Relaxed structures: Ba4CoCuO6

In Ba4CoCuO6, every Co atom was replaced by Fe, Zn or Pd. Each began in the structure of Ba4CoCuO6, and the atoms and the lattice relaxed within its symmetry.

Ba4CoCuO6 (C2/m), spin-polarized, relaxed in r2SCAN+rVV10:
{"group": "C2/m", "cell": {"a": 5.702, "b": 12.777, "c": 5.708, "beta": 98.19}, "sites": [["Ba", "4g", 0, 0.3547, 0], ["Ba", "4h", 0, 0.1459, 0.5], ["Co", "2a", 0, 0, 0], ["Cu", "2d", 0, 0.5, 0.5], ["O", "4g", 0, 0.1486, 0], ["O", "4h", 0, 0.3538, 0.5], ["O", "4i", 0.2089, 0, 0.7939]]}

Ba4FeCuO6 (C2/m), spin-polarized, relaxed in PBEsol (doubtful: two programs disagree under PBEsol):
{"group": "C2/m", "cell": {"a": 5.706, "b": 12.652, "c": 5.704, "beta": 98.28}, "sites": [["Ba", "4g", 0, 0.3558, 0], ["Ba", "4h", 0, 0.1452, 0.5], ["Cu", "2d", 0, 0.5, 0.5], ["Fe", "2a", 0, 0, 0], ["O", "4g", 0, 0.1471, 0], ["O", "4h", 0, 0.3522, 0.5], ["O", "4i", 0.2095, 0, 0.7934]]}

Ba4FeCuO6 (C2/m), spin-polarized, relaxed in r2SCAN+rVV10:
{"group": "C2/m", "cell": {"a": 5.73, "b": 12.757, "c": 5.728, "beta": 98.52}, "sites": [["Ba", "4g", 0, 0.3553, 0], ["Ba", "4h", 0, 0.1455, 0.5], ["Cu", "2d", 0, 0.5, 0.5], ["Fe", "2a", 0, 0, 0], ["O", "4g", 0, 0.1468, 0], ["O", "4h", 0, 0.3531, 0.5], ["O", "4i", 0.2089, 0, 0.7934]]}

Ba4FeCuO6 (C2/m), spin-polarized, relaxed in HSE06:
{"group": "C2/m", "cell": {"a": 5.787, "b": 12.735, "c": 5.784, "beta": 99.1}, "sites": [["Ba", "4g", 0, 0.3553, 0], ["Ba", "4h", 0, 0.1455, 0.5], ["Cu", "2d", 0, 0.5, 0.5], ["Fe", "2a", 0, 0, 0], ["O", "4g", 0, 0.1471, 0], ["O", "4h", 0, 0.3522, 0.5], ["O", "4i", 0.2062, 0, 0.797]]}

Ba4ZnCuO6 (C2/m), spin-polarized, relaxed in r2SCAN+rVV10:
{"group": "C2/m", "cell": {"a": 5.612, "b": 13.126, "c": 5.611, "beta": 96.85}, "sites": [["Ba", "4g", 0, 0.3533, 0], ["Ba", "4h", 0, 0.1464, 0.5], ["Cu", "2d", 0, 0.5, 0.5], ["O", "4g", 0, 0.1439, 0], ["O", "4h", 0, 0.3481, 0.5], ["O", "4i", 0.2312, 0.5, 0.2601], ["Zn", "2a", 0, 0, 0]]}

Ba4ZnCuO6 (C2/m), spin-polarized, relaxed in HSE06:
{"group": "C2/m", "cell": {"a": 5.639, "b": 13.174, "c": 5.636, "beta": 96.98}, "sites": [["Ba", "4g", 0, 0.3538, 0], ["Ba", "4h", 0, 0.1467, 0.5], ["Cu", "2d", 0, 0.5, 0.5], ["O", "4g", 0, 0.1437, 0], ["O", "4h", 0, 0.348, 0.5], ["O", "4i", 0.2294, 0.5, 0.2611], ["Zn", "2a", 0, 0, 0]]}

Ba4CuPdO6 (C2/m), relaxed in PBEsol:
{"group": "C2/m", "cell": {"a": 5.552, "b": 13.061, "c": 5.555, "beta": 93.89}, "sites": [["Ba", "4g", 0, 0.3557, 0], ["Ba", "4h", 0, 0.1465, 0.5], ["Cu", "2d", 0, 0.5, 0.5], ["O", "4g", 0, 0.1571, 0], ["O", "4h", 0, 0.3537, 0.5], ["O", "4i", 0.2493, 0.5, 0.2599], ["Pd", "2a", 0, 0, 0]]}

Ba4CuPdO6 (C2/m), relaxed in r2SCAN+rVV10:
{"group": "C2/m", "cell": {"a": 5.571, "b": 13.167, "c": 5.574, "beta": 93.93}, "sites": [["Ba", "4g", 0, 0.3558, 0], ["Ba", "4h", 0, 0.1467, 0.5], ["Cu", "2d", 0, 0.5, 0.5], ["O", "4g", 0, 0.157, 0], ["O", "4h", 0, 0.3546, 0.5], ["O", "4i", 0.2484, 0.5, 0.2611], ["Pd", "2a", 0, 0, 0]]}

Ba4CuPdO6 (C2/m), relaxed in HSE06:
{"group": "C2/m", "cell": {"a": 5.591, "b": 13.208, "c": 5.594, "beta": 94.14}, "sites": [["Ba", "4g", 0, 0.3554, 0], ["Ba", "4h", 0, 0.146, 0.5], ["Cu", "2d", 0, 0.5, 0.5], ["O", "4g", 0, 0.1557, 0], ["O", "4h", 0, 0.3548, 0.5], ["O", "4i", 0.2493, 0, 0.7428], ["Pd", "2a", 0, 0, 0]]}
